Relaxed structures: SrAu2Ga2

In SrAu2Ga2, every Au atom was replaced by Cu, Zn or Hg. Each began in the structure of SrAu2Ga2, and the atoms and the lattice relaxed within its symmetry.

SrZn2Ga2 (P4/nmm), relaxed in r2SCAN (VASP):
{"group": "P4/nmm", "origin": 2, "cell": {"a": 4.308, "c": 10.876}, "sites": [["Ga", "2b", 0.25, 0.75, 0.5], ["Ga", "2c", 0.25, 0.25, 0.1312], ["Sr", "2c", 0.25, 0.25, 0.7519], ["Zn", "2a", 0.25, 0.75, 0], ["Zn", "2c", 0.25, 0.25, 0.3651]]}

SrZn2Ga2 (P4/nmm), relaxed in PBEsol (VASP):
{"group": "P4/nmm", "origin": 2, "cell": {"a": 4.271, "c": 10.809}, "sites": [["Ga", "2b", 0.25, 0.75, 0.5], ["Ga", "2c", 0.25, 0.25, 0.1316], ["Sr", "2c", 0.25, 0.25, 0.7522], ["Zn", "2a", 0.25, 0.75, 0], ["Zn", "2c", 0.25, 0.25, 0.3641]]}

SrHg2Ga2 (P4/nmm), relaxed in PBEsol (VASP):
{"group": "P4/nmm", "origin": 2, "cell": {"a": 4.524, "c": 11.332}, "sites": [["Ga", "2b", 0.25, 0.75, 0.5], ["Ga", "2c", 0.25, 0.25, 0.1353], ["Hg", "2a", 0.25, 0.75, 0], ["Hg", "2c", 0.25, 0.25, 0.3647], ["Sr", "2c", 0.25, 0.25, 0.752]]}

SrHg2Ga2 (P4/nmm), held on the lattice of SrAu2Ga2, relaxed in r2SCAN (VASP):
{"group": "P4/nmm", "origin": 2, "cell": {"a": 4.5, "c": 10.554}, "sites": [["Ga", "2b", 0.25, 0.75, 0.5], ["Ga", "2c", 0.25, 0.25, 0.1337], ["Hg", "2a", 0.25, 0.75, 0], ["Hg", "2c", 0.25, 0.25, 0.3695], ["Sr", "2c", 0.25, 0.25, 0.7489]]}

SrHg2Ga2 (P4/nmm), held on the lattice of SrAu2Ga2, relaxed in PBEsol (VASP):
{"group": "P4/nmm", "origin": 2, "cell": {"a": 4.454, "c": 10.526}, "sites": [["Ga", "2b", 0.25, 0.75, 0.5], ["Ga", "2c", 0.25, 0.25, 0.1339], ["Hg", "2a", 0.25, 0.75, 0], ["Hg", "2c", 0.25, 0.25, 0.3687], ["Sr", "2c", 0.25, 0.25, 0.7489]]}
